Relaxed structures: Fe3Co3Pd2

In Fe3Co3Pd2, every Pd atom was replaced by Mn, Ni or Pt. Each began in the structure of Fe3Co3Pd2, and the atoms and the lattice relaxed within its symmetry.

Fe3Co3Pd2 (Fmmm), spin-polarized, relaxed in r2SCAN (doubtful: it relaxed to a cell whose proportions differ from the given one's by over 8%):
{"group": "Fmmm", "cell": {"a": 6.893, "b": 7.525, "c": 7.743}, "sites": [["Co", "4b", 0, 0, 0.5], ["Co", "8e", 0.25, 0.25, 0], ["Fe", "4a", 0, 0, 0], ["Fe", "8c", 0, 0.25, 0.25], ["Pd", "8d", 0.25, 0, 0.25]]}

Fe3Co3Ni2 (Fmmm), spin-polarized, relaxed in r2SCAN (doubtful: it relaxed to a cell whose proportions differ from the given one's by over 8%):
{"group": "Fmmm", "cell": {"a": 6.251, "b": 7.594, "c": 7.598}, "sites": [["Co", "4b", 0, 0, 0.5], ["Co", "8d", 0.25, 0, 0.25], ["Fe", "4a", 0, 0, 0], ["Fe", "8c", 0, 0.25, 0.25], ["Ni", "8e", 0.25, 0.25, 0]]}

Fe3Co3Pt2 (Fmmm), spin-polarized, relaxed in r2SCAN (doubtful: it relaxed to a cell whose proportions differ from the given one's by over 8%):
{"group": "Fmmm", "cell": {"a": 6.891, "b": 7.671, "c": 7.692}, "sites": [["Co", "4b", 0, 0, 0.5], ["Co", "8d", 0.25, 0, 0.25], ["Fe", "4a", 0, 0, 0], ["Fe", "8c", 0, 0.25, 0.25], ["Pt", "8e", 0.25, 0.25, 0]]}

Fe3Co3Ni2 (Fmmm), held on the lattice of Fe3Co3Pd2, spin-polarized, relaxed in PBEsol:
{"group": "Fmmm", "cell": {"a": 7.203, "b": 7.277, "c": 7.291}, "sites": [["Co", "4b", 0, 0, 0.5], ["Co", "8e", 0.25, 0.25, 0], ["Fe", "4a", 0, 0, 0], ["Fe", "8c", 0, 0.25, 0.25], ["Ni", "8d", 0.25, 0, 0.25]]}

Fe3Co3Ni2 (Fmmm), held on the lattice of Fe3Co3Pd2, spin-polarized, relaxed in r2SCAN (doubtful: it relaxed to a cell whose proportions differ from the given one's by over 8%):
{"group": "Fmmm", "cell": {"a": 6.892, "b": 7.524, "c": 7.742}, "sites": [["Co", "4b", 0, 0, 0.5], ["Co", "8e", 0.25, 0.25, 0], ["Fe", "4a", 0, 0, 0], ["Fe", "8c", 0, 0.25, 0.25], ["Ni", "8d", 0.25, 0, 0.25]]}
